Relaxed structures: InAl4P4Sb

A uniaxial stress strained InAl4P4Sb along [11-20]. Positive strain is tensile. Indices refer to the conventional cell of the ordered crystal (R3m). The atoms and the rest of the lattice relaxed, so that the only stress is the imposed one.

InAl4P4Sb (R3m), relaxed in GAM (VASP):
{"group": "R3m", "cell": {"a": 4.038, "c": 49.687}, "sites": [["Al", "3a", 0, 0, 0.2005], ["Al", "3a", 0, 0, 0.5962], ["Al", "3a", 0, 0, 0.805], ["Al", "3a", 0, 0, 0.9919], ["In", "3a", 0, 0, 0.4052], ["P", "3a", 0, 0, 0.1529], ["P", "3a", 0, 0, 0.5486], ["P", "3a", 0, 0, 0.7576], ["P", "3a", 0, 0, 0.9443], ["Sb", "3a", 0, 0, 0.3476]]}

InAl4P4Sb (R3m), relaxed in LDA (CP2K):
{"group": "R3m", "cell": {"a": 3.99, "c": 48.897}, "sites": [["Al", "3a", 0, 0, 0.2006], ["Al", "3a", 0, 0, 0.5969], ["Al", "3a", 0, 0, 0.8046], ["Al", "3a", 0, 0, 0.9929], ["In", "3a", 0, 0, 0.4043], ["P", "3a", 0, 0, 0.1525], ["P", "3a", 0, 0, 0.5487], ["P", "3a", 0, 0, 0.7568], ["P", "3a", 0, 0, 0.9449], ["Sb", "3a", 0, 0, 0.3478]]}

InAl4P4Sb (R3m), -3% uniaxial strain along [11-20], relaxed in r2SCAN (our DFT code):
{"group": "Cm", "cell": {"a": 7.044, "b": 3.908, "c": 16.753, "beta": 98.73}, "sites": [["Al", "2a", 0.0055, 0, 0.0225], ["Al", "2a", 0.1943, 0, 0.5865], ["Al", "2a", 0.2988, 0.5, 0.3985], ["Al", "2a", 0.4032, 0, 0.2101], ["In", "2a", 0.0924, 0.5, 0.7873], ["P", "2a", 0.0573, 0, 0.1654], ["P", "2a", 0.2435, 0, 0.7286], ["P", "2a", 0.3486, 0.5, 0.5418], ["P", "2a", 0.4528, 0, 0.3534], ["Sb", "2a", 0.1536, 0.5, 0.9559]]}

InAl4P4Sb (R3m), -3% uniaxial strain along [11-20], relaxed in PBEsol (our DFT code):
{"group": "Cm", "cell": {"a": 7.031, "b": 3.898, "c": 16.709, "beta": 98.8}, "sites": [["Al", "2a", 0.0046, 0, 0.0234], ["Al", "2a", 0.1941, 0, 0.5858], ["Al", "2a", 0.2987, 0.5, 0.3983], ["Al", "2a", 0.4033, 0, 0.2105], ["In", "2a", 0.0923, 0.5, 0.7865], ["P", "2a", 0.0579, 0, 0.1662], ["P", "2a", 0.2437, 0, 0.7285], ["P", "2a", 0.3489, 0.5, 0.5419], ["P", "2a", 0.4533, 0, 0.3539], ["Sb", "2a", 0.1533, 0.5, 0.955]]}

InAl4P4Sb (R3m), -3% uniaxial strain along [11-20], relaxed in GAM (VASP):
{"group": "Cm", "cell": {"a": 7.054, "b": 3.917, "c": 16.827, "beta": 98.62}, "sites": [["Al", "2a", 0.0063, 0, 0.0248], ["Al", "2a", 0.1944, 0, 0.5853], ["Al", "2a", 0.299, 0.5, 0.3987], ["Al", "2a", 0.4037, 0, 0.2116], ["In", "2a", 0.0918, 0.5, 0.7848], ["P", "2a", 0.0573, 0, 0.1668], ["P", "2a", 0.2428, 0, 0.7265], ["P", "2a", 0.3482, 0.5, 0.5409], ["P", "2a", 0.4526, 0, 0.3539], ["Sb", "2a", 0.1538, 0.5, 0.9567]]}

InAl4P4Sb (R3m), -3% uniaxial strain along [11-20], relaxed in LDA (CP2K):
{"group": "Cm", "cell": {"a": 6.978, "b": 3.87, "c": 16.579, "beta": 98.78}, "sites": [["Al", "2a", 0.0047, 0, 0.0226], ["Al", "2a", 0.1942, 0, 0.5861], ["Al", "2a", 0.2987, 0.5, 0.3983], ["Al", "2a", 0.4032, 0, 0.2102], ["In", "2a", 0.0926, 0.5, 0.7872], ["P", "2a", 0.0576, 0, 0.1656], ["P", "2a", 0.2437, 0, 0.7287], ["P", "2a", 0.3488, 0.5, 0.542], ["P", "2a", 0.4531, 0, 0.3536], ["Sb", "2a", 0.1535, 0.5, 0.9558]]}

InAl4P4Sb (R3m), -1.5% uniaxial strain along [11-20], relaxed in r2SCAN (our DFT code):
{"group": "Cm", "cell": {"a": 7.011, "b": 3.968, "c": 16.698, "beta": 98.39}, "sites": [["Al", "2a", 0.0968, 0.5, 0.7901], ["Al", "2a", 0.2009, 0, 0.6017], ["Al", "2a", 0.3051, 0.5, 0.4137], ["Al", "2a", 0.4936, 0.5, 0.9778], ["In", "2a", 0.406, 0, 0.2131], ["P", "2a", 0.048, 0.5, 0.6464], ["P", "2a", 0.152, 0, 0.458], ["P", "2a", 0.2567, 0.5, 0.2711], ["P", "2a", 0.4438, 0.5, 0.8344], ["Sb", "2a", 0.3471, 0, 0.0438]]}

InAl4P4Sb (R3m), -1.5% uniaxial strain along [11-20], relaxed in PBEsol (our DFT code):
{"group": "Cm", "cell": {"a": 6.996, "b": 3.958, "c": 16.647, "beta": 98.41}, "sites": [["Al", "2a", 0.0064, 0, 0.0222], ["Al", "2a", 0.1947, 0, 0.5862], ["Al", "2a", 0.299, 0.5, 0.3983], ["Al", "2a", 0.4032, 0, 0.2098], ["In", "2a", 0.0938, 0.5, 0.7868], ["P", "2a", 0.0565, 0, 0.1658], ["P", "2a", 0.2434, 0, 0.7291], ["P", "2a", 0.3481, 0.5, 0.5423], ["P", "2a", 0.4522, 0, 0.3538], ["Sb", "2a", 0.1527, 0.5, 0.9556]]}

InAl4P4Sb (R3m), -1.5% uniaxial strain along [11-20], relaxed in GAM (VASP):
{"group": "Cm", "cell": {"a": 7.024, "b": 3.978, "c": 16.777, "beta": 98.33}, "sites": [["Al", "2a", 0.007, 0, 0.0245], ["Al", "2a", 0.1947, 0, 0.5851], ["Al", "2a", 0.2994, 0.5, 0.3986], ["Al", "2a", 0.4039, 0, 0.2114], ["In", "2a", 0.0933, 0.5, 0.7846], ["P", "2a", 0.0565, 0, 0.1669], ["P", "2a", 0.2426, 0, 0.7268], ["P", "2a", 0.3476, 0.5, 0.5411], ["P", "2a", 0.4521, 0, 0.3541], ["Sb", "2a", 0.1528, 0.5, 0.9569]]}

InAl4P4Sb (R3m), -1.5% uniaxial strain along [11-20], relaxed in LDA (CP2K):
{"group": "Cm", "cell": {"a": 6.944, "b": 3.93, "c": 16.519, "beta": 98.4}, "sites": [["Al", "2a", 0.0062, 0, 0.0216], ["Al", "2a", 0.1948, 0, 0.5864], ["Al", "2a", 0.299, 0.5, 0.3983], ["Al", "2a", 0.4032, 0, 0.2096], ["In", "2a", 0.0941, 0.5, 0.7873], ["P", "2a", 0.0563, 0, 0.1653], ["P", "2a", 0.2434, 0, 0.7293], ["P", "2a", 0.348, 0.5, 0.5423], ["P", "2a", 0.4521, 0, 0.3536], ["Sb", "2a", 0.1529, 0.5, 0.9563]]}

InAl4P4Sb (R3m), +1.5% uniaxial strain along [11-20], relaxed in r2SCAN (our DFT code):
{"group": "Cm", "cell": {"a": 6.943, "b": 4.089, "c": 16.582, "beta": 97.65}, "sites": [["Al", "2a", 0.0968, 0.5, 0.7905], ["Al", "2a", 0.2003, 0, 0.602], ["Al", "2a", 0.3041, 0.5, 0.4139], ["Al", "2a", 0.4918, 0.5, 0.9784], ["In", "2a", 0.4029, 0, 0.2137], ["P", "2a", 0.0494, 0.5, 0.646], ["P", "2a", 0.1531, 0, 0.4575], ["P", "2a", 0.2572, 0.5, 0.2705], ["P", "2a", 0.4458, 0.5, 0.8342], ["Sb", "2a", 0.3486, 0, 0.0433]]}

InAl4P4Sb (R3m), +1.5% uniaxial strain along [11-20], relaxed in PBEsol (our DFT code):
{"group": "Cm", "cell": {"a": 6.924, "b": 4.079, "c": 16.524, "beta": 97.65}, "sites": [["Al", "2a", 0.0968, 0.5, 0.7906], ["Al", "2a", 0.2003, 0, 0.6021], ["Al", "2a", 0.304, 0.5, 0.4141], ["Al", "2a", 0.4917, 0.5, 0.9784], ["In", "2a", 0.4029, 0, 0.2139], ["P", "2a", 0.0494, 0.5, 0.6458], ["P", "2a", 0.153, 0, 0.4572], ["P", "2a", 0.2571, 0.5, 0.2703], ["P", "2a", 0.4458, 0.5, 0.8338], ["Sb", "2a", 0.3488, 0, 0.0438]]}

InAl4P4Sb (R3m), +1.5% uniaxial strain along [11-20], relaxed in GAM (VASP):
{"group": "Cm", "cell": {"a": 6.964, "b": 4.099, "c": 16.674, "beta": 97.68}, "sites": [["Al", "2a", 0.0962, 0.5, 0.7889], ["Al", "2a", 0.2003, 0, 0.6017], ["Al", "2a", 0.3047, 0.5, 0.415], ["Al", "2a", 0.4909, 0.5, 0.9761], ["In", "2a", 0.4042, 0, 0.216], ["P", "2a", 0.0491, 0.5, 0.6456], ["P", "2a", 0.1533, 0, 0.4585], ["P", "2a", 0.2582, 0.5, 0.2727], ["P", "2a", 0.445, 0.5, 0.8329], ["Sb", "2a", 0.3481, 0, 0.0426]]}

InAl4P4Sb (R3m), +1.5% uniaxial strain along [11-20], relaxed in LDA (CP2K):
{"group": "Cm", "cell": {"a": 6.876, "b": 4.05, "c": 16.401, "beta": 97.66}, "sites": [["Al", "2a", 0.008, 0, 0.021], ["Al", "2a", 0.1961, 0, 0.5862], ["Al", "2a", 0.2997, 0.5, 0.3979], ["Al", "2a", 0.4031, 0, 0.2092], ["In", "2a", 0.0973, 0.5, 0.7867], ["P", "2a", 0.054, 0, 0.1656], ["P", "2a", 0.243, 0, 0.7298], ["P", "2a", 0.347, 0.5, 0.5428], ["P", "2a", 0.4505, 0, 0.354], ["Sb", "2a", 0.1514, 0.5, 0.9568]]}

InAl4P4Sb (R3m), +3% uniaxial strain along [11-20], relaxed in r2SCAN (our DFT code):
{"group": "Cm", "cell": {"a": 6.909, "b": 4.15, "c": 16.522, "beta": 97.26}, "sites": [["Al", "2a", 0.0968, 0.5, 0.7907], ["Al", "2a", 0.2001, 0, 0.6021], ["Al", "2a", 0.3037, 0.5, 0.414], ["Al", "2a", 0.4908, 0.5, 0.9787], ["In", "2a", 0.4014, 0, 0.214], ["P", "2a", 0.0501, 0.5, 0.6459], ["P", "2a", 0.1537, 0, 0.4573], ["P", "2a", 0.2574, 0.5, 0.2702], ["P", "2a", 0.4467, 0.5, 0.8341], ["Sb", "2a", 0.3492, 0, 0.043]]}

InAl4P4Sb (R3m), +3% uniaxial strain along [11-20], relaxed in PBEsol (our DFT code):
{"group": "Cm", "cell": {"a": 6.885, "b": 4.139, "c": 16.462, "beta": 97.21}, "sites": [["Al", "2a", 0.0968, 0.5, 0.7907], ["Al", "2a", 0.2, 0, 0.6023], ["Al", "2a", 0.3034, 0.5, 0.4143], ["Al", "2a", 0.4906, 0.5, 0.9786], ["In", "2a", 0.4014, 0, 0.2143], ["P", "2a", 0.0502, 0.5, 0.6455], ["P", "2a", 0.1536, 0, 0.457], ["P", "2a", 0.2574, 0.5, 0.2701], ["P", "2a", 0.447, 0.5, 0.8336], ["Sb", "2a", 0.3496, 0, 0.0436]]}

InAl4P4Sb (R3m), +3% uniaxial strain along [11-20], relaxed in GAM (VASP):
{"group": "Cm", "cell": {"a": 6.935, "b": 4.159, "c": 16.622, "beta": 97.35}, "sites": [["Al", "2a", 0.0102, 0, 0.0236], ["Al", "2a", 0.1954, 0, 0.5849], ["Al", "2a", 0.2997, 0.5, 0.3982], ["Al", "2a", 0.4036, 0, 0.211], ["In", "2a", 0.0971, 0.5, 0.7837], ["P", "2a", 0.0543, 0, 0.1671], ["P", "2a", 0.2416, 0, 0.7276], ["P", "2a", 0.3462, 0.5, 0.5417], ["P", "2a", 0.4504, 0, 0.3545], ["Sb", "2a", 0.1515, 0.5, 0.9577]]}

InAl4P4Sb (R3m), +3% uniaxial strain along [11-20], relaxed in LDA (CP2K):
{"group": "Cm", "cell": {"a": 6.839, "b": 4.11, "c": 16.341, "beta": 97.25}, "sites": [["Al", "2a", 0.009, 0, 0.0207], ["Al", "2a", 0.1966, 0, 0.586], ["Al", "2a", 0.3, 0.5, 0.3978], ["Al", "2a", 0.4031, 0, 0.209], ["In", "2a", 0.0988, 0.5, 0.7863], ["P", "2a", 0.053, 0, 0.1657], ["P", "2a", 0.2427, 0, 0.7301], ["P", "2a", 0.3465, 0.5, 0.543], ["P", "2a", 0.4498, 0, 0.3542], ["Sb", "2a", 0.1507, 0.5, 0.957]]}

InAl4P4Sb (R3m), +3% uniaxial strain along [11-20], other dimensions held, relaxed in r2SCAN (our DFT code):
{"group": "Cm", "cell": {"a": 6.978, "b": 4.15, "c": 16.639, "beta": 98.04}, "sites": [["Al", "2a", 0.0973, 0.5, 0.7906], ["Al", "2a", 0.2001, 0, 0.602], ["Al", "2a", 0.3031, 0.5, 0.4138], ["Al", "2a", 0.4922, 0.5, 0.9788], ["In", "2a", 0.4005, 0, 0.214], ["P", "2a", 0.05, 0.5, 0.646], ["P", "2a", 0.1529, 0, 0.4573], ["P", "2a", 0.2563, 0.5, 0.2702], ["P", "2a", 0.4471, 0.5, 0.8343], ["Sb", "2a", 0.3505, 0, 0.0429]]}

InAl4P4Sb (R3m), +3% uniaxial strain along [11-20], other dimensions held, relaxed in PBEsol (our DFT code):
{"group": "Cm", "cell": {"a": 6.96, "b": 4.139, "c": 16.586, "beta": 98.04}, "sites": [["Al", "2a", 0.0975, 0.5, 0.7908], ["Al", "2a", 0.2, 0, 0.6021], ["Al", "2a", 0.3029, 0.5, 0.414], ["Al", "2a", 0.4922, 0.5, 0.9788], ["In", "2a", 0.4004, 0, 0.2142], ["P", "2a", 0.05, 0.5, 0.6457], ["P", "2a", 0.1528, 0, 0.4571], ["P", "2a", 0.2561, 0.5, 0.2699], ["P", "2a", 0.4474, 0.5, 0.834], ["Sb", "2a", 0.3508, 0, 0.0434]]}

InAl4P4Sb (R3m), +3% uniaxial strain along [11-20], other dimensions held, relaxed in GAM (VASP):
{"group": "Cm", "cell": {"a": 6.994, "b": 4.159, "c": 16.725, "beta": 98.01}, "sites": [["Al", "2a", 0.0968, 0.5, 0.7889], ["Al", "2a", 0.2004, 0, 0.6018], ["Al", "2a", 0.3041, 0.5, 0.415], ["Al", "2a", 0.4911, 0.5, 0.9764], ["In", "2a", 0.4019, 0, 0.2163], ["P", "2a", 0.0495, 0.5, 0.6456], ["P", "2a", 0.1532, 0, 0.4584], ["P", "2a", 0.2573, 0.5, 0.2725], ["P", "2a", 0.446, 0.5, 0.833], ["Sb", "2a", 0.3497, 0, 0.0421]]}

InAl4P4Sb (R3m), +3% uniaxial strain along [11-20], other dimensions held, relaxed in LDA (CP2K):
{"group": "Cm", "cell": {"a": 6.911, "b": 4.11, "c": 16.461, "beta": 98.04}, "sites": [["Al", "2a", 0.0975, 0.5, 0.791], ["Al", "2a", 0.2001, 0, 0.6021], ["Al", "2a", 0.3029, 0.5, 0.4137], ["Al", "2a", 0.4924, 0.5, 0.9795], ["In", "2a", 0.4003, 0, 0.2137], ["P", "2a", 0.05, 0.5, 0.6459], ["P", "2a", 0.1528, 0, 0.457], ["P", "2a", 0.2561, 0.5, 0.2698], ["P", "2a", 0.4474, 0.5, 0.8345], ["Sb", "2a", 0.3505, 0, 0.0429]]}
